Relaxed structures: Ni8Ga2Sb

The outermost plane of Ni on both faces of a (001) film of Ni8Ga2Sb was replaced by Co, Ru or Pt. The film has 22 atoms in its cell. They relaxed, at the in-plane lattice that an earlier step gave it.

A (001) film of Ni8Ga2Sb, about 11 Å thick (on the ordered crystal's own axes), relaxed in PBEsol:
22
Lattice="3.6665 0 0 -1.8333 6.4101 0 0 0 23.5465" pbc="T T F"
Ni 1.833 4.123 6.735
Ga 1.833 1.736 7.154
Ni 0 5.729 7.551
Ni 0 3.189 7.997
Ni 0 0.845 8.528
Sb 1.833 4.812 9.068
Ni 1.833 2.323 9.532
Ni 0 6.366 10.174
Ni 0 3.811 10.577
Ga 0 1.429 10.909
Ni 1.833 5.256 11.583
Ni 1.833 2.757 11.963
Ga 1.833 0.174 12.638
Ni 0 4.203 12.969
Ni 0 1.647 13.373
Ni 1.833 5.691 14.015
Sb 1.833 3.201 14.478
Ni 1.833 0.758 15.018
Ni 0 4.824 15.549
Ni 0 2.285 15.995
Ga 1.833 6.278 16.393
Ni 1.833 3.89 16.812

A (001) film of Ni8Ga2Sb, about 11 Å thick (on the ordered crystal's own axes), relaxed in r2SCAN:
22
Lattice="3.6665 0 0 -1.8333 6.4101 0 0 0 23.5465" pbc="T T F"
Ni 1.833 4.107 6.705
Ga 1.833 1.726 7.139
Ni 0 5.726 7.529
Ni 0 3.184 7.975
Ni 0 0.844 8.517
Sb 1.833 4.808 9.047
Ni 1.833 2.321 9.525
Ni 0 6.364 10.17
Ni 0 3.811 10.573
Ga 0 1.428 10.908
Ni 1.833 5.259 11.58
Ni 1.833 2.755 11.967
Ga 1.833 0.175 12.639
Ni 0 4.203 12.973
Ni 0 1.649 13.376
Ni 1.833 5.692 14.022
Sb 1.833 3.205 14.499
Ni 1.833 0.759 15.03
Ni 0 4.83 15.571
Ni 0 2.288 16.018
Ga 1.833 6.287 16.407
Ni 1.833 3.907 16.841

A (001) film of Ni8Ga2Sb, about 11 Å thick (on the ordered crystal's own axes), with Co for the outermost Ni, spin-polarized, relaxed in PBEsol:
22
Lattice="3.6665 0 0 -1.8333 6.4101 0 0 0 23.0798" pbc="T T F"
Co 1.833 4.099 6.528
Ga 1.833 1.671 6.884
Ni 0 5.682 7.301
Ni 0 3.187 7.711
Ni 0 0.841 8.27
Sb 1.833 4.834 8.879
Ni 1.833 2.33 9.258
Ni 0 6.381 9.949
Ni 0 3.815 10.34
Ga 0 1.436 10.658
Ni 1.833 5.268 11.377
Ni 1.833 2.745 11.703
Ga 1.833 0.167 12.421
Ni 0 4.199 12.739
Ni 0 1.632 13.131
Ni 1.833 5.684 13.822
Sb 1.833 3.179 14.201
Ni 1.833 0.762 14.81
Ni 0 4.826 15.368
Ni 0 2.331 15.779
Ga 1.833 6.343 16.196
Co 1.833 3.915 16.552

A (001) film of Ni8Ga2Sb, about 11 Å thick (on the ordered crystal's own axes), with Co for the outermost Ni, spin-polarized, relaxed in r2SCAN:
22
Lattice="3.6665 0 0 -1.8333 6.4101 0 0 0 23.0798" pbc="T T F"
Co 1.833 4.16 6.398
Ga 1.833 1.662 6.893
Ni 0 5.693 7.298
Ni 0 3.178 7.68
Ni 0 0.846 8.272
Sb 1.833 4.821 8.847
Ni 1.833 2.329 9.256
Ni 0 6.372 9.948
Ni 0 3.811 10.339
Ga 0 1.43 10.664
Ni 1.833 5.265 11.37
Ni 1.833 2.749 11.709
Ga 1.833 0.173 12.416
Ni 0 4.203 12.74
Ni 0 1.642 13.132
Ni 1.833 5.685 13.824
Sb 1.833 3.193 14.232
Ni 1.833 0.757 14.808
Ni 0 4.835 15.4
Ni 0 2.321 15.782
Ga 1.833 6.352 16.186
Co 1.833 3.853 16.682

A (001) film of Ni8Ga2Sb, about 11 Å thick (on the ordered crystal's own axes), with Ru for the outermost Ni, spin-polarized, relaxed in PBEsol:
22
Lattice="3.6665 0 0 -1.8333 6.4101 0 0 0 23.0798" pbc="T T F"
Ru 1.833 4.133 6.446
Ga 1.833 1.668 6.822
Ni 0 5.711 7.26
Ni 0 3.18 7.766
Ni 0 0.826 8.26
Sb 1.833 4.833 8.895
Ni 1.833 2.316 9.244
Ni 0 6.38 9.939
Ni 0 3.814 10.344
Ga 0 1.436 10.651
Ni 1.833 5.278 11.387
Ni 1.833 2.736 11.693
Ga 1.833 0.167 12.429
Ni 0 4.199 12.736
Ni 0 1.633 13.141
Ni 1.833 5.698 13.835
Sb 1.833 3.18 14.184
Ni 1.833 0.777 14.82
Ni 0 4.833 15.314
Ni 0 2.303 15.82
Ga 1.833 6.345 16.258
Ru 1.833 3.88 16.634

A (001) film of Ni8Ga2Sb, about 11 Å thick (on the ordered crystal's own axes), with Ru for the outermost Ni, spin-polarized, relaxed in r2SCAN (doubtful):
22
Lattice="3.6665 0 0 -1.8333 6.4101 0 0 0 23.0798" pbc="T T F"
Ru 1.833 4.135 6.373
Ga 1.833 1.655 6.818
Ni 0 5.704 7.253
Ni 0 3.179 7.731
Ni 0 0.838 8.265
Sb 1.833 4.827 8.866
Ni 1.833 2.317 9.242
Ni 0 6.373 9.935
Ni 0 3.811 10.337
Ga 0 1.433 10.658
Ni 1.833 5.278 11.382
Ni 1.833 2.735 11.698
Ga 1.833 0.171 12.422
Ni 0 4.203 12.743
Ni 0 1.64 13.145
Ni 1.833 5.696 13.838
Sb 1.833 3.187 14.214
Ni 1.833 0.766 14.815
Ni 0 4.835 15.349
Ni 0 2.31 15.827
Ga 1.833 6.359 16.262
Ru 1.833 3.878 16.707

A (001) film of Ni8Ga2Sb, about 11 Å thick (on the ordered crystal's own axes), with Pt for the outermost Ni, relaxed in PBEsol:
22
Lattice="3.6665 0 0 -1.8333 6.4101 0 0 0 23.0798" pbc="T T F"
Pt 1.833 4.143 6.304
Ga 1.833 1.716 6.887
Ni 0 5.745 7.272
Ni 0 3.195 7.793
Ni 0 0.832 8.289
Sb 1.833 4.813 8.847
Ni 1.833 2.314 9.28
Ni 0 6.36 9.937
Ni 0 3.809 10.344
Ga 0 1.428 10.67
Ni 1.833 5.258 11.364
Ni 1.833 2.755 11.716
Ga 1.833 0.176 12.41
Ni 0 4.204 12.736
Ni 0 1.653 13.143
Ni 1.833 5.7 13.8
Sb 1.833 3.201 14.233
Ni 1.833 0.772 14.791
Ni 0 4.819 15.287
Ni 0 2.269 15.808
Ga 1.833 6.297 16.193
Pt 1.833 3.87 16.776

A (001) film of Ni8Ga2Sb, about 11 Å thick (on the ordered crystal's own axes), with Pt for the outermost Ni, relaxed in r2SCAN:
22
Lattice="3.6665 0 0 -1.8333 6.4101 0 0 0 23.0798" pbc="T T F"
Pt 1.833 4.117 6.262
Ga 1.833 1.7 6.877
Ni 0 5.733 7.249
Ni 0 3.191 7.772
Ni 0 0.826 8.277
Sb 1.833 4.805 8.827
Ni 1.833 2.31 9.274
Ni 0 6.355 9.935
Ni 0 3.807 10.341
Ga 0 1.425 10.668
Ni 1.833 5.261 11.36
Ni 1.833 2.753 11.72
Ga 1.833 0.179 12.412
Ni 0 4.207 12.739
Ni 0 1.658 13.145
Ni 1.833 5.703 13.806
Sb 1.833 3.208 14.253
Ni 1.833 0.778 14.803
Ni 0 4.823 15.308
Ni 0 2.28 15.83
Ga 1.833 6.313 16.203
Pt 1.833 3.896 16.817
